Relaxed structures: In12Ga12PN19As4

A second P atom was put on N sites at different distances from the first, in P-doped In3Ga3N5As. All runs used one cell of 48 atoms, in which the atoms and the lattice relaxed.

In12Ga12PN19As4 (P3m1), relaxed in r2SCAN:
{"group": "P3m1", "cell": {"a": 7.01, "c": 17.524}, "sites": [["As", "1a", 0, 0, 0.7874], ["As", "3d", 0.504, 0.0081, 0.7836], ["Ga", "1a", 0, 0, 0.3358], ["Ga", "1a", 0, 0, 0.644], ["Ga", "1c", "2/3", "1/3", 0.8572], ["Ga", "3d", 0.1722, 0.3443, 0.8501], ["Ga", "3d", 0.5002, 0.0005, 0.6418], ["Ga", "3d", 0.5007, 0.0013, 0.3376], ["In", "1a", 0, 0, 0.986], ["In", "1c", "2/3", "1/3", 0.1777], ["In", "1c", "2/3", "1/3", 0.4878], ["In", "3d", 0.0026, 0.5013, 0.0102], ["In", "3d", 0.1663, 0.3325, 0.4874], ["In", "3d", 0.1785, 0.357, 0.1835], ["N", "1a", 0, 0, 0.4465], ["N", "1c", "2/3", "1/3", 0.3042], ["N", "1c", "2/3", "1/3", 0.6131], ["N", "1c", "2/3", "1/3", 0.9666], ["N", "3d", 0.1665, 0.3331, 0.6137], ["N", "3d", 0.1685, 0.3369, 0.3074], ["N", "3d", 0.1723, 0.3446, 0.959], ["N", "3d", 0.5002, 0.0004, 0.1338], ["N", "3d", 0.5003, 0.0006, 0.448], ["P", "1a", 0, 0, 0.1249]]}

In12Ga12PN19As4 (P3m1), relaxed in PBEsol:
{"group": "P3m1", "cell": {"a": 6.986, "c": 17.523}, "sites": [["As", "1a", 0, 0, 0.7874], ["As", "3d", 0.5051, 0.0102, 0.7829], ["Ga", "1a", 0, 0, 0.3353], ["Ga", "1a", 0, 0, 0.6438], ["Ga", "1c", "2/3", "1/3", 0.8587], ["Ga", "3d", 0.1731, 0.3461, 0.8504], ["Ga", "3d", 0.5002, 0.0005, 0.6411], ["Ga", "3d", 0.5007, 0.0013, 0.3373], ["In", "1a", 0, 0, 0.9854], ["In", "1c", "2/3", "1/3", 0.178], ["In", "1c", "2/3", "1/3", 0.4878], ["In", "3d", 0.0029, 0.5015, 0.011], ["In", "3d", 0.1662, 0.3324, 0.4875], ["In", "3d", 0.1781, 0.3563, 0.1836], ["N", "1a", 0, 0, 0.4463], ["N", "1c", "2/3", "1/3", 0.3041], ["N", "1c", "2/3", "1/3", 0.6128], ["N", "1c", "2/3", "1/3", 0.9679], ["N", "3d", 0.1665, 0.333, 0.6136], ["N", "3d", 0.1684, 0.3367, 0.3073], ["N", "3d", 0.1727, 0.3455, 0.9594], ["N", "3d", 0.5002, 0.0004, 0.4479], ["N", "3d", 0.5003, 0.0005, 0.1341], ["P", "1a", 0, 0, 0.1241]]}

In12Ga12PN19As4 (P3m1), relaxed in r2SCAN+rVV10:
{"group": "P3m1", "cell": {"a": 6.986, "c": 17.484}, "sites": [["As", "1a", 0, 0, 0.7873], ["As", "3d", 0.5043, 0.0086, 0.7833], ["Ga", "1a", 0, 0, 0.3357], ["Ga", "1a", 0, 0, 0.6441], ["Ga", "1c", "2/3", "1/3", 0.8574], ["Ga", "3d", 0.1724, 0.3449, 0.8499], ["Ga", "3d", 0.5002, 0.0005, 0.6418], ["Ga", "3d", 0.5007, 0.0014, 0.3376], ["In", "1a", 0, 0, 0.9854], ["In", "1c", "2/3", "1/3", 0.1778], ["In", "1c", "2/3", "1/3", 0.4879], ["In", "3d", 0.0027, 0.5014, 0.0104], ["In", "3d", 0.1662, 0.3325, 0.4876], ["In", "3d", 0.1783, 0.3567, 0.1836], ["N", "1a", 0, 0, 0.4466], ["N", "1c", "2/3", "1/3", 0.3044], ["N", "1c", "2/3", "1/3", 0.6132], ["N", "1c", "2/3", "1/3", 0.9668], ["N", "3d", 0.1665, 0.333, 0.6139], ["N", "3d", 0.1684, 0.3367, 0.3076], ["N", "3d", 0.1726, 0.3451, 0.9589], ["N", "3d", 0.5002, 0.0004, 0.1338], ["N", "3d", 0.5003, 0.0005, 0.448], ["P", "1a", 0, 0, 0.1243]]}

In6Ga6PN9As2 (Pm), close pair, relaxed in r2SCAN:
{"group": "Pm", "cell": {"a": 6.107, "b": 3.539, "c": 17.667, "beta": 90.01}, "sites": [["As", "1a", 0.3399, 0, 0.2155], ["As", "1b", 0.8247, 0.5, 0.2188], ["Ga", "1a", 0.3346, 0, 0.3571], ["Ga", "1a", 0.3354, 0, 0.6604], ["Ga", "1a", 0.6778, 0, 0.1479], ["Ga", "1b", 0.1579, 0.5, 0.1552], ["Ga", "1b", 0.8324, 0.5, 0.6585], ["Ga", "1b", 0.8336, 0.5, 0.3591], ["In", "1a", 0.3305, 0, 0.0128], ["In", "1a", 0.6666, 0, 0.5111], ["In", "1a", 0.6893, 0, 0.8161], ["In", "1b", 0.1413, 0.5, 0.8095], ["In", "1b", 0.1681, 0.5, 0.5116], ["In", "1b", 0.8356, 0.5, 0.9894], ["N", "1a", 0.3343, 0, 0.5507], ["N", "1a", 0.6672, 0, 0.3867], ["N", "1a", 0.6716, 0, 0.6912], ["N", "1a", 0.6771, 0, 0.0393], ["N", "1b", 0.1551, 0.5, 0.047], ["N", "1b", 0.1642, 0.5, 0.6875], ["N", "1b", 0.1675, 0.5, 0.3862], ["N", "1b", 0.8311, 0.5, 0.8653], ["N", "1b", 0.8328, 0.5, 0.5492], ["P", "1a", 0.3313, 0, 0.8739]]}

In6Ga6PN9As2 (Pm), close pair, relaxed in PBEsol:
{"group": "Pm", "cell": {"a": 6.088, "b": 3.521, "c": 17.673, "beta": 90.0}, "sites": [["As", "1a", 0.3417, 0, 0.7843], ["As", "1b", 0.8223, 0.5, 0.7802], ["Ga", "1a", 0.335, 0, 0.6424], ["Ga", "1a", 0.3356, 0, 0.3391], ["Ga", "1a", 0.6788, 0, 0.8534], ["Ga", "1b", 0.1553, 0.5, 0.8451], ["Ga", "1b", 0.8327, 0.5, 0.3411], ["Ga", "1b", 0.834, 0.5, 0.6398], ["In", "1a", 0.3301, 0, 0.9873], ["In", "1a", 0.6667, 0, 0.4889], ["In", "1a", 0.6888, 0, 0.1843], ["In", "1b", 0.1417, 0.5, 0.1907], ["In", "1b", 0.1685, 0.5, 0.4885], ["In", "1b", 0.8357, 0.5, 0.0118], ["N", "1a", 0.3346, 0, 0.4491], ["N", "1a", 0.6676, 0, 0.613], ["N", "1a", 0.6716, 0, 0.3087], ["N", "1a", 0.6774, 0, 0.9618], ["N", "1b", 0.1535, 0.5, 0.9532], ["N", "1b", 0.1646, 0.5, 0.3124], ["N", "1b", 0.168, 0.5, 0.6137], ["N", "1b", 0.8309, 0.5, 0.135], ["N", "1b", 0.8334, 0.5, 0.4506], ["P", "1a", 0.3316, 0, 0.1257]]}

In6Ga6PN9As2 (Pm), close pair, relaxed in r2SCAN+rVV10:
{"group": "Pm", "cell": {"a": 6.087, "b": 3.524, "c": 17.627, "beta": 90.0}, "sites": [["As", "1a", 0.3405, 0, 0.2157], ["As", "1b", 0.8243, 0.5, 0.2193], ["Ga", "1a", 0.3348, 0, 0.357], ["Ga", "1a", 0.3356, 0, 0.6604], ["Ga", "1a", 0.6782, 0, 0.1478], ["Ga", "1b", 0.157, 0.5, 0.1554], ["Ga", "1b", 0.8324, 0.5, 0.6586], ["Ga", "1b", 0.8338, 0.5, 0.3592], ["In", "1a", 0.3305, 0, 0.0131], ["In", "1a", 0.6666, 0, 0.5109], ["In", "1a", 0.6888, 0, 0.816], ["In", "1b", 0.1413, 0.5, 0.8093], ["In", "1b", 0.1683, 0.5, 0.5114], ["In", "1b", 0.8357, 0.5, 0.989], ["N", "1a", 0.3344, 0, 0.5507], ["N", "1a", 0.6674, 0, 0.3866], ["N", "1a", 0.6714, 0, 0.691], ["N", "1a", 0.6775, 0, 0.0393], ["N", "1b", 0.1543, 0.5, 0.0472], ["N", "1b", 0.1644, 0.5, 0.6873], ["N", "1b", 0.1678, 0.5, 0.3861], ["N", "1b", 0.8309, 0.5, 0.8652], ["N", "1b", 0.833, 0.5, 0.5492], ["P", "1a", 0.3311, 0, 0.8743]]}

In6Ga6PN9As2 (P3m1), middle pair, relaxed in r2SCAN:
{"group": "P3m1", "cell": {"a": 7.062, "c": 17.67}, "sites": [["As", "1a", 0, 0, 0.7887], ["As", "3d", 0.0127, 0.5063, 0.7786], ["Ga", "1a", 0, 0, 0.3375], ["Ga", "1a", 0, 0, 0.6419], ["Ga", "1c", "2/3", "1/3", 0.8302], ["Ga", "3d", 0.0025, 0.5013, 0.6391], ["Ga", "3d", 0.1712, 0.3424, 0.8519], ["Ga", "3d", 0.5014, 0.0028, 0.3388], ["In", "1a", 0, 0, 0.9871], ["In", "1c", "2/3", "1/3", 0.1785], ["In", "1c", "2/3", "1/3", 0.4881], ["In", "3d", 0.0256, 0.5128, 0.0165], ["In", "3d", 0.1662, 0.3324, 0.4861], ["In", "3d", 0.1769, 0.3537, 0.1873], ["N", "1a", 0, 0, 0.447], ["N", "1c", "2/3", "1/3", 0.3049], ["N", "1c", "2/3", "1/3", 0.6127], ["N", "3d", 0.0041, 0.5021, 0.1389], ["N", "3d", 0.1658, 0.3316, 0.611], ["N", "3d", 0.1681, 0.3362, 0.3098], ["N", "3d", 0.172, 0.344, 0.96], ["N", "3d", 0.5008, 0.0015, 0.4484], ["P", "1a", 0, 0, 0.126], ["P", "1c", "2/3", "1/3", 0.9585]]}

In6Ga6PN9As2 (P3m1), middle pair, relaxed in PBEsol:
{"group": "P3m1", "cell": {"a": 7.035, "c": 17.676}, "sites": [["As", "1a", 0, 0, 0.7886], ["As", "3d", 0.0159, 0.5079, 0.7779], ["Ga", "1a", 0, 0, 0.337], ["Ga", "1a", 0, 0, 0.6413], ["Ga", "1c", "2/3", "1/3", 0.8288], ["Ga", "3d", 0.0026, 0.5013, 0.6383], ["Ga", "3d", 0.1712, 0.3424, 0.8531], ["Ga", "3d", 0.5014, 0.0028, 0.3385], ["In", "1a", 0, 0, 0.9878], ["In", "1c", "2/3", "1/3", 0.1789], ["In", "1c", "2/3", "1/3", 0.4883], ["In", "3d", 0.0238, 0.5119, 0.0172], ["In", "3d", 0.1661, 0.3322, 0.4861], ["In", "3d", 0.1768, 0.3537, 0.1874], ["N", "1a", 0, 0, 0.4466], ["N", "1c", "2/3", "1/3", 0.3047], ["N", "1c", "2/3", "1/3", 0.6127], ["N", "3d", 0.0036, 0.5018, 0.139], ["N", "3d", 0.1657, 0.3314, 0.6108], ["N", "3d", 0.1681, 0.3362, 0.3096], ["N", "3d", 0.1722, 0.3444, 0.9611], ["N", "3d", 0.5007, 0.0015, 0.4482], ["P", "1a", 0, 0, 0.1261], ["P", "1c", "2/3", "1/3", 0.9572]]}

In6Ga6PN9As2 (P3m1), middle pair, relaxed in r2SCAN+rVV10:
{"group": "P3m1", "cell": {"a": 7.036, "c": 17.634}, "sites": [["As", "1a", 0, 0, 0.7885], ["As", "3d", 0.0129, 0.5064, 0.7782], ["Ga", "1a", 0, 0, 0.3375], ["Ga", "1a", 0, 0, 0.642], ["Ga", "1c", "2/3", "1/3", 0.83], ["Ga", "3d", 0.0025, 0.5012, 0.639], ["Ga", "3d", 0.1714, 0.3429, 0.8519], ["Ga", "3d", 0.5015, 0.0029, 0.3388], ["In", "1a", 0, 0, 0.9866], ["In", "1c", "2/3", "1/3", 0.1787], ["In", "1c", "2/3", "1/3", 0.4882], ["In", "3d", 0.0255, 0.5128, 0.0168], ["In", "3d", 0.1662, 0.3323, 0.4862], ["In", "3d", 0.1766, 0.3533, 0.1875], ["N", "1a", 0, 0, 0.447], ["N", "1c", "2/3", "1/3", 0.305], ["N", "1c", "2/3", "1/3", 0.6128], ["N", "3d", 0.004, 0.502, 0.139], ["N", "3d", 0.1658, 0.3315, 0.6111], ["N", "3d", 0.168, 0.336, 0.31], ["N", "3d", 0.1722, 0.3445, 0.9599], ["N", "3d", 0.5008, 0.0015, 0.4484], ["P", "1a", 0, 0, 0.1255], ["P", "1c", "2/3", "1/3", 0.9583]]}

In6Ga6PN9As2 (P3m1), far pair, relaxed in r2SCAN:
{"group": "P3m1", "cell": {"a": 7.071, "c": 17.669}, "sites": [["As", "1a", 0, 0, 0.7884], ["As", "3d", 0.5038, 0.0077, 0.7871], ["Ga", "1a", 0, 0, 0.3188], ["Ga", "1a", 0, 0, 0.6451], ["Ga", "1c", "2/3", "1/3", 0.8581], ["Ga", "3d", 0.0013, 0.5006, 0.3362], ["Ga", "3d", 0.1707, 0.3414, 0.8511], ["Ga", "3d", 0.5009, 0.0018, 0.647], ["In", "1a", 0, 0, 0.9872], ["In", "1c", "2/3", "1/3", 0.1767], ["In", "1c", "2/3", "1/3", 0.4875], ["In", "3d", 0.0018, 0.5009, 0.0083], ["In", "3d", 0.181, 0.3619, 0.4951], ["In", "3d", 0.181, 0.3621, 0.1787], ["N", "1c", "2/3", "1/3", 0.3033], ["N", "1c", "2/3", "1/3", 0.6143], ["N", "1c", "2/3", "1/3", 0.9665], ["N", "3d", 0.1698, 0.3395, 0.6194], ["N", "3d", 0.1714, 0.3427, 0.3009], ["N", "3d", 0.1715, 0.3429, 0.9594], ["N", "3d", 0.5004, 0.0008, 0.4467], ["N", "3d", 0.5016, 0.0032, 0.1307], ["P", "1a", 0, 0, 0.1255], ["P", "1a", 0, 0, 0.4466]]}

In6Ga6PN9As2 (P3m1), far pair, relaxed in PBEsol:
{"group": "P3m1", "cell": {"a": 7.046, "c": 17.673}, "sites": [["As", "1a", 0, 0, 0.788], ["As", "3d", 0.5047, 0.0093, 0.7864], ["Ga", "1a", 0, 0, 0.3178], ["Ga", "1a", 0, 0, 0.644], ["Ga", "1c", "2/3", "1/3", 0.8594], ["Ga", "3d", 0.001, 0.5005, 0.336], ["Ga", "3d", 0.1713, 0.3426, 0.8516], ["Ga", "3d", 0.501, 0.002, 0.6461], ["In", "1a", 0, 0, 0.9872], ["In", "1c", "2/3", "1/3", 0.1772], ["In", "1c", "2/3", "1/3", 0.4875], ["In", "3d", 0.002, 0.501, 0.0092], ["In", "3d", 0.1808, 0.3616, 0.4952], ["In", "3d", 0.181, 0.362, 0.179], ["N", "1c", "2/3", "1/3", 0.3033], ["N", "1c", "2/3", "1/3", 0.614], ["N", "1c", "2/3", "1/3", 0.9676], ["N", "3d", 0.1696, 0.3393, 0.6192], ["N", "3d", 0.1713, 0.3426, 0.3009], ["N", "3d", 0.1718, 0.3436, 0.9599], ["N", "3d", 0.5004, 0.0009, 0.4466], ["N", "3d", 0.5018, 0.0035, 0.131], ["P", "1a", 0, 0, 0.1252], ["P", "1a", 0, 0, 0.4458]]}

In6Ga6PN9As2 (P3m1), far pair, relaxed in r2SCAN+rVV10:
{"group": "P3m1", "cell": {"a": 7.046, "c": 17.63}, "sites": [["As", "1a", 0, 0, 0.7882], ["As", "3d", 0.504, 0.0081, 0.7868], ["Ga", "1a", 0, 0, 0.3186], ["Ga", "1a", 0, 0, 0.6451], ["Ga", "1c", "2/3", "1/3", 0.8583], ["Ga", "3d", 0.0012, 0.5006, 0.3362], ["Ga", "3d", 0.1709, 0.3418, 0.851], ["Ga", "3d", 0.501, 0.002, 0.647], ["In", "1a", 0, 0, 0.9867], ["In", "1c", "2/3", "1/3", 0.1769], ["In", "1c", "2/3", "1/3", 0.4875], ["In", "3d", 0.0018, 0.5009, 0.0085], ["In", "3d", 0.181, 0.3619, 0.1788], ["In", "3d", 0.181, 0.362, 0.4954], ["N", "1c", "2/3", "1/3", 0.3034], ["N", "1c", "2/3", "1/3", 0.6143], ["N", "1c", "2/3", "1/3", 0.9666], ["N", "3d", 0.1696, 0.3393, 0.6196], ["N", "3d", 0.1713, 0.3426, 0.301], ["N", "3d", 0.1717, 0.3434, 0.9593], ["N", "3d", 0.5004, 0.0008, 0.4466], ["N", "3d", 0.5017, 0.0034, 0.1307], ["P", "1a", 0, 0, 0.125], ["P", "1a", 0, 0, 0.4465]]}

In3Ga3N5As (P3m1), relaxed in r2SCAN+rVV10:
{"group": "P3m1", "cell": {"a": 3.468, "c": 17.339}, "sites": [["As", "1b", "1/3", "2/3", 0.2141], ["Ga", "1b", "1/3", "2/3", 0.3571], ["Ga", "1b", "1/3", "2/3", 0.6664], ["Ga", "1c", "2/3", "1/3", 0.145], ["In", "1b", "1/3", "2/3", 0.9904], ["In", "1c", "2/3", "1/3", 0.5136], ["In", "1c", "2/3", "1/3", 0.8229], ["N", "1b", "1/3", "2/3", 0.5548], ["N", "1b", "1/3", "2/3", 0.867], ["N", "1c", "2/3", "1/3", 0.0352], ["N", "1c", "2/3", "1/3", 0.3864], ["N", "1c", "2/3", "1/3", 0.6972]]}
